Relaxed structures: TaNb2WS8

One point defect at a time was put into TaNb2WS8: S vacancy (site 6 of 8); Ta-on-Nb antisite (site 2 of 2). The perfect cell has 36 atoms. Its lattice was held, and the atoms relaxed.

A neutral S vacancy (site 6 of 8) in TaNb2WS8 (R3m), 36-atom cell, relaxed in r2SCAN+D3(BJ):
35
Lattice="-4.9334 2.8483 0 0 5.6966 0 0 1.8989 -24.275" pbc="T T T"
S -1.644 2.847 -22.733
S -3.29 5.698 -22.733
S -4.932 8.546 -22.733
S -3.289 3.798 -19.742
S 0 3.798 -19.742
S -1.644 6.646 -19.742
W -1.644 2.848 -18.223
W -3.289 5.697 -18.223
W 0 5.697 -18.223
S -3.289 3.798 -16.706
S 0 3.798 -16.706
S -1.644 6.646 -16.706
S -0.001 1.899 -13.736
S -1.644 4.746 -13.736
S -3.288 7.596 -13.736
Nb -3.292 3.799 -12.17
Nb -4.93 6.648 -12.17
Nb -1.644 6.642 -12.17
S -0.004 1.901 -10.606
S -1.644 4.742 -10.606
S -3.285 7.598 -10.606
S -3.289 5.697 -7.69
S 0 5.697 -7.69
Nb -4.748 4.64 -6.061
Nb -1.644 4.961 -6.061
Nb -3.474 7.489 -6.061
S -1.644 2.848 -5.034
S -3.289 5.697 -4.436
S 0 5.697 -4.436
S -3.285 3.796 -1.578
S -0.003 3.796 -1.578
S -1.644 6.65 -1.578
Ta -1.644 2.848 -0.011
Ta -3.289 5.697 -0.017
Ta 0 5.697 -0.017

A neutral S vacancy (site 6 of 8) in TaNb2WS8 (R3m), 36-atom cell, relaxed in rVV10:
35
Lattice="-4.9954 2.8841 0 0 5.7682 0 0 1.9227 -24.4096" pbc="T T T"
S -1.665 2.883 -22.838
S -3.332 5.769 -22.838
S -4.994 8.653 -22.838
S -3.33 3.846 -19.866
S 0 3.846 -19.866
S -1.665 6.729 -19.866
W -1.665 2.884 -18.322
W -3.33 5.768 -18.321
W 0 5.768 -18.321
S -3.33 3.845 -16.78
S 0 3.845 -16.78
S -1.665 6.73 -16.78
S -0.001 1.923 -13.827
S -1.665 4.806 -13.827
S -3.33 7.691 -13.827
Nb -3.333 3.847 -12.237
Nb -4.992 6.731 -12.237
Nb -1.665 6.726 -12.237
S -0.005 1.925 -10.652
S -1.665 4.801 -10.652
S -3.326 7.693 -10.652
S -3.33 5.768 -7.754
S 0 5.768 -7.754
Nb -4.798 4.693 -6.1
Nb -1.665 5.035 -6.1
Nb -3.528 7.577 -6.1
S -1.665 2.884 -5.094
S -3.33 5.768 -4.446
S 0 5.768 -4.446
S -3.326 3.844 -1.597
S -0.004 3.844 -1.597
S -1.665 6.734 -1.597
Ta -1.665 2.884 -0.005
Ta -3.33 5.769 -0.011
Ta 0 5.769 -0.011

A neutral Ta-on-Nb antisite (site 2 of 2) in TaNb2WS8 (R3m), 36-atom cell, relaxed in r2SCAN+D3(BJ):
36
Lattice="-4.9334 2.8483 0 0 5.6966 0 0 1.8989 -24.275" pbc="T T T"
S -1.644 2.849 -22.729
S -3.289 5.697 -22.729
S 0 5.697 -22.729
S -3.289 3.798 -19.748
S 0 3.798 -19.748
S -1.644 6.646 -19.748
W -1.644 2.848 -18.229
W -3.289 5.697 -18.229
W 0 5.697 -18.229
S -3.289 3.798 -16.713
S 0 3.798 -16.713
S -1.644 6.646 -16.713
S -4.925 4.742 -13.75
S -1.653 4.742 -13.75
S -3.289 7.604 -13.75
Ta -3.289 3.797 -12.181
Nb 0 3.797 -12.182
Nb -1.644 6.646 -12.182
S -4.926 4.742 -10.623
S -1.652 4.742 -10.623
S -3.289 7.604 -10.623
S -1.644 2.848 -7.675
S -3.289 5.696 -7.675
S 0 5.696 -7.675
Nb 0 1.899 -6.108
Nb -1.644 4.747 -6.108
Nb -3.289 7.595 -6.108
S -1.645 2.848 -4.544
S -3.289 5.696 -4.544
S 0 5.696 -4.544
S -3.289 3.798 -1.575
S 0 3.798 -1.575
S -1.644 6.646 -1.575
Ta -1.644 2.849 -0.015
Ta -3.289 5.697 -0.015
Ta 0 5.697 -0.015

A neutral Ta-on-Nb antisite (site 2 of 2) in TaNb2WS8 (R3m), 36-atom cell, relaxed in rVV10:
36
Lattice="-4.9954 2.8841 0 0 5.7682 0 0 1.9227 -24.4096" pbc="T T T"
S -1.665 2.885 -22.834
S -3.33 5.769 -22.834
S 0 5.769 -22.834
S -3.33 3.845 -19.877
S 0 3.845 -19.877
S -1.665 6.73 -19.877
W -1.665 2.884 -18.333
W -3.33 5.768 -18.333
W 0 5.768 -18.333
S -3.33 3.845 -16.793
S 0 3.845 -16.792
S -1.665 6.73 -16.792
S -4.988 4.802 -13.845
S -1.673 4.802 -13.845
S -3.33 7.699 -13.845
Ta -3.33 3.845 -12.252
Nb 0 3.845 -12.254
Nb -1.665 6.729 -12.254
S -4.989 4.802 -10.672
S -1.672 4.802 -10.672
S -3.33 7.698 -10.672
S -1.665 2.884 -7.731
S -3.33 5.768 -7.731
S 0 5.768 -7.731
Nb 0 1.923 -6.14
Nb -1.665 4.807 -6.14
Nb -3.33 7.691 -6.14
S -1.665 2.884 -4.555
S -3.33 5.768 -4.555
S 0 5.768 -4.555
S -3.33 3.846 -1.593
S 0 3.846 -1.593
S -1.665 6.73 -1.593
Ta 0 0.001 -0.009
Ta -1.665 2.885 -0.009
Ta -3.33 5.769 -0.009
